Orthorhombic Sr2Cu from first principles

The starting structure is a calculated one from the Alexandria database (agm002146966).

Structure relaxed by r2SCAN in our DFT code. Also run on that structure: the hybrid HSE06 (our DFT code). Relaxed separately: PBEsol (our DFT code) and the machine-learned potential MACE-MPA-0.

Computing times, on virtual CPUs of a shared AMD EPYC server
Method | k-points | One run
r2SCAN (our DFT code) | 5×7×2 | 83 s on 1 CPU
r2SCAN (VASP) | 5×7×2 | not given
PBEsol (our DFT code) | 5×7×2 | 59 s on 1 CPU
r2SCAN+SOC (our DFT code) | 5×7×2 | 59 s on 4 CPUs
HISS (our DFT code) | 5×7×2 | 60 s on 8 CPUs
HSE06 (our DFT code) | 5×7×2 | 52 s on 8 CPUs
MACE-MPA-0 | n/a | under 1 s on 1 CPU
One run is the wall time to compute the 12-atom cell from scratch, at fixed geometry with those k-points, plus any analysis of its bands, orbitals and charges, which differs between methods.

HSE06 tends to make a metal's bands too wide and its moments too large, so a GGA is often nearer to measurement. The density of states is a broadened average over interpolated bands, and can be 20% or more from the value at the Fermi level itself.

{"space_group": "Pnma (No. 62)", "abc_angstrom": [6.861, 4.335, 15.596], "angles": [90, 90, 90], "sites": [["Cu", "4c", 0.4183, 0.25, 0.4881], ["Sr", "4c", 0.1501, 0.25, 0.8388], ["Sr", "4c", 0.3392, 0.25, 0.0901]]}

Property | r2SCAN | HSE06 | PBEsol | MACE-MPA-0
Formation energy (eV/atom) | −0.043 | n/a | −0.039 | −0.076
Volume per atom (Å³) | 38.66 | n/a | 36.03 | 38.97
Bulk modulus (GPa) | n/a | n/a | 17 | 16
Density of states within 0.4 eV of E_F (states/eV per atom) | 0.79 | 0.67 | 0.82 | n/a
Shear modulus (GPa) | n/a | n/a | 11 | 11
Debye temperature from elasticity (K) | n/a | n/a | 170 | 174
Highest phonon at Γ (cm⁻¹) | n/a | n/a | 177 | 165

It has no band gap in r2SCAN. It has none in HISS or HSE06 either.

At 0 K, PBEsol finds no imaginary vibration at the zone centre.